Relaxed structures: B4P2AsSb

Hydrostatic pressure was applied to B4P2AsSb. The atoms and the lattice relaxed at each pressure.

B4P2AsSb (R3m), relaxed in PBEsol (Quantum ESPRESSO):
{"group": "R3m", "cell": {"a": 3.372, "c": 33.144}, "sites": [["As", "3a", 0, 0, 0.6915], ["B", "3a", 0, 0, 0.004], ["B", "3a", 0, 0, 0.242], ["B", "3a", 0, 0, 0.4986], ["B", "3a", 0, 0, 0.7544], ["P", "3a", 0, 0, 0.1841], ["P", "3a", 0, 0, 0.4395], ["Sb", "3a", 0, 0, 0.9358]]}

B4P2AsSb (R3m), relaxed in OFR2 (VASP):
{"group": "R3m", "cell": {"a": 3.387, "c": 33.29}, "sites": [["As", "3a", 0, 0, 0.3085], ["B", "3a", 0, 0, 0.2457], ["B", "3a", 0, 0, 0.5014], ["B", "3a", 0, 0, 0.7579], ["B", "3a", 0, 0, 0.9958], ["P", "3a", 0, 0, 0.5605], ["P", "3a", 0, 0, 0.8158], ["Sb", "3a", 0, 0, 0.0643]]}

B4P2AsSb (R3m), at 3 GPa, relaxed in PBEsol (Quantum ESPRESSO):
{"group": "R3m", "cell": {"a": 3.349, "c": 32.928}, "sites": [["As", "3a", 0, 0, 0.6915], ["B", "3a", 0, 0, 0.0041], ["B", "3a", 0, 0, 0.2419], ["B", "3a", 0, 0, 0.4986], ["B", "3a", 0, 0, 0.7544], ["P", "3a", 0, 0, 0.1841], ["P", "3a", 0, 0, 0.4395], ["Sb", "3a", 0, 0, 0.9359]]}

B4P2AsSb (R3m), at 3 GPa, relaxed in r2SCAN (VASP):
{"group": "R3m", "cell": {"a": 3.361, "c": 33.043}, "sites": [["As", "3a", 0, 0, 0.3085], ["B", "3a", 0, 0, 0.2457], ["B", "3a", 0, 0, 0.5014], ["B", "3a", 0, 0, 0.7581], ["B", "3a", 0, 0, 0.9958], ["P", "3a", 0, 0, 0.5605], ["P", "3a", 0, 0, 0.8158], ["Sb", "3a", 0, 0, 0.0643]]}

B4P2AsSb (R3m), at 3 GPa, relaxed in OFR2 (VASP):
{"group": "R3m", "cell": {"a": 3.363, "c": 33.067}, "sites": [["As", "3a", 0, 0, 0.3085], ["B", "3a", 0, 0, 0.2457], ["B", "3a", 0, 0, 0.5014], ["B", "3a", 0, 0, 0.758], ["B", "3a", 0, 0, 0.9958], ["P", "3a", 0, 0, 0.5606], ["P", "3a", 0, 0, 0.8159], ["Sb", "3a", 0, 0, 0.0641]]}

B4P2AsSb (R3m), at 6 GPa, relaxed in PBEsol (Quantum ESPRESSO):
{"group": "R3m", "cell": {"a": 3.327, "c": 32.73}, "sites": [["As", "3a", 0, 0, 0.3084], ["B", "3a", 0, 0, 0.2455], ["B", "3a", 0, 0, 0.5014], ["B", "3a", 0, 0, 0.7581], ["B", "3a", 0, 0, 0.9959], ["P", "3a", 0, 0, 0.5606], ["P", "3a", 0, 0, 0.816], ["Sb", "3a", 0, 0, 0.064]]}

B4P2AsSb (R3m), at 6 GPa, relaxed in r2SCAN (VASP):
{"group": "R3m", "cell": {"a": 3.339, "c": 32.845}, "sites": [["As", "3a", 0, 0, 0.3084], ["B", "3a", 0, 0, 0.2457], ["B", "3a", 0, 0, 0.5014], ["B", "3a", 0, 0, 0.7582], ["B", "3a", 0, 0, 0.9957], ["P", "3a", 0, 0, 0.5606], ["P", "3a", 0, 0, 0.8159], ["Sb", "3a", 0, 0, 0.0642]]}

B4P2AsSb (R3m), at 6 GPa, relaxed in OFR2 (VASP):
{"group": "R3m", "cell": {"a": 3.341, "c": 32.863}, "sites": [["As", "3a", 0, 0, 0.3084], ["B", "3a", 0, 0, 0.2457], ["B", "3a", 0, 0, 0.5014], ["B", "3a", 0, 0, 0.7581], ["B", "3a", 0, 0, 0.9958], ["P", "3a", 0, 0, 0.5606], ["P", "3a", 0, 0, 0.8159], ["Sb", "3a", 0, 0, 0.064]]}

B4P2AsSb (R3m), at 12 GPa, relaxed in PBEsol (Quantum ESPRESSO):
{"group": "R3m", "cell": {"a": 3.288, "c": 32.375}, "sites": [["As", "3a", 0, 0, 0.6916], ["B", "3a", 0, 0, 0.0041], ["B", "3a", 0, 0, 0.2418], ["B", "3a", 0, 0, 0.4986], ["B", "3a", 0, 0, 0.7545], ["P", "3a", 0, 0, 0.1838], ["P", "3a", 0, 0, 0.4394], ["Sb", "3a", 0, 0, 0.9361]]}

B4P2AsSb (R3m), at 12 GPa, relaxed in r2SCAN (VASP):
{"group": "R3m", "cell": {"a": 3.3, "c": 32.491}, "sites": [["As", "3a", 0, 0, 0.3084], ["B", "3a", 0, 0, 0.2456], ["B", "3a", 0, 0, 0.5014], ["B", "3a", 0, 0, 0.7583], ["B", "3a", 0, 0, 0.9957], ["P", "3a", 0, 0, 0.5606], ["P", "3a", 0, 0, 0.816], ["Sb", "3a", 0, 0, 0.064]]}

B4P2AsSb (R3m), at 12 GPa, relaxed in OFR2 (VASP):
{"group": "R3m", "cell": {"a": 3.301, "c": 32.5}, "sites": [["As", "3a", 0, 0, 0.6916], ["B", "3a", 0, 0, 0.0043], ["B", "3a", 0, 0, 0.2418], ["B", "3a", 0, 0, 0.4986], ["B", "3a", 0, 0, 0.7544], ["P", "3a", 0, 0, 0.1839], ["P", "3a", 0, 0, 0.4393], ["Sb", "3a", 0, 0, 0.9361]]}
